Crystal record: TiVCu3Cd3 (P4mm)

TiVCu3Cd3 was derived from TiVCu3In3 (P4mm; itself made from VZn3 by substitution) by replacing In by Cd.

Method
GPAW relaxed the cell in PBEsol, with GPAW's PBE PAW data sets, plane waves to 550 eV, Gaussian smearing of 0.1 eV. That geometry also served for MS2 (VASP). A copy was also relaxed with the machine-learned potential SevenNet-0.

Computing times, on virtual CPUs of a shared server
Method | k-points | One run
PBEsol (GPAW) | 8×8×5 | 2.7 min on 8 CPUs
MS2 (VASP) | 8×8×5 | not given
SevenNet-0 | n/a | under 1 s on 1 CPU
One run is the wall time to compute the 8-atom cell from scratch, at fixed geometry with those k-points, plus any analysis of its bands, orbitals and charges, which differs between methods.

The density of states is a broadened average over interpolated bands, and can be 20% or more from the value at the Fermi level itself. The spins were started parallel, and another order may lie lower.

Structure
The crystal is tetragonal, P4mm (No. 99), with a = 4.306 Å, c = 6.693 Å. Its sites are Ti 1a (0, 0, 0.960); V 1a (0, 0, 0.548); Cu 2c (0, 1/2, 0.723), 1b (1/2, 1/2, 0.536); Cd 1b (1/2, 1/2, 0.963), 2c (0, 1/2, 0.274).

Properties
Property | Method and value
Formation energy (eV/atom) | PBEsol gives 0.156, SevenNet-0 gives 0.080
Spin moment per atom (μB) | PBEsol gives 0.06, MS2 gives 0.31
Volume per atom (Å³) | PBEsol gives 15.51, SevenNet-0 gives 16.16
Bulk modulus (GPa) | SevenNet-0 gives 92
Density of states at E_F (states/eV per atom) | PBEsol gives 0.74, MS2 gives 0.57

It has no band gap in PBEsol, and the states at the Fermi level are mainly V d and Ti d.

Stability
At 0 K, SevenNet-0 finds no imaginary vibration in a supercell of 32 atoms. In PBEsol it is unstable against its elements.